Ga7As3Sb4 (Cm)

This crystal was built from In7As3Sb4 (Cm; itself made from InSb by substitution) by replacing In by Ga.

r2SCAN: meta-GGA DFT (our DFT code), gave the structure
HSE06: hybrid DFT (our DFT code), at the r2SCAN geometry
PBEsol: plane-wave DFT (our DFT code), relaxed for itself
PET-OMAD-S: machine-learned potential, relaxed for itself

Computing times, on virtual CPUs of a shared Intel Xeon (Granite Rapids) server
Method | k-points | One run
r2SCAN (our DFT code) | 6×6×3 | 3.4 min on 6 CPUs
r2SCAN (VASP) | 6×6×3 | not given
PBEsol (our DFT code) | 6×6×3 | 3.4 min on 2 CPUs
r2SCAN+D4 (our DFT code) | 6×6×3 | 4.8 min on 2 CPUs
HSE06 (our DFT code) | 3×3×2 | 13 min on 2 CPUs
PET-OMAD-S | n/a | under 1 s on 1 CPU
One run is the wall time to compute the 14-atom cell from scratch, at fixed geometry with those k-points, plus any analysis of its bands, orbitals and charges, which differs between methods.

data_Ga7As3Sb4
_symmetry_space_group_name_H-M 'Cm'
_symmetry_Int_Tables_number 8
_cell_length_a 18.226
_cell_length_b 4.204
_cell_length_c 10.277
_cell_angle_alpha 90
_cell_angle_beta 111.8
_cell_angle_gamma 90
loop_
_atom_site_label
_atom_site_fract_x
_atom_site_fract_y
_atom_site_fract_z
As1 0.9949 0 0.7411
As2 0.2852 0 0.6081
As3 0.5757 0 0.4727
Ga1 0.0013 0 0.985
Ga2 0.1445 0 0.4446
Ga3 0.282 0 0.8447
Ga4 0.4403 0 0.2945
Ga5 0.5599 0 0.7021
Ga6 0.7183 0 0.1469
Ga7 0.8543 0 0.581
Sb1 0.1435 0 0.1849
Sb2 0.4285 0 0.0293
Sb3 0.7075 0 0.8846
Sb4 0.864 0 0.3305

Property | r2SCAN | HSE06 | PBEsol | PET-OMAD-S
Band gap (eV) | 0.25 | 0.66 | 0.00 | n/a
Formation energy (eV/atom) | −0.303 | n/a | −0.183 | −0.186
Volume per atom (Å³) | 26.11 | n/a | 25.92 | 25.89
Bulk modulus (GPa) | n/a | n/a | n/a | 53

The r2SCAN gap is so narrow that the bands may be crossed or inverted.

At 0 K, PET-OMAD-S finds no imaginary vibration in a supercell of 56 atoms.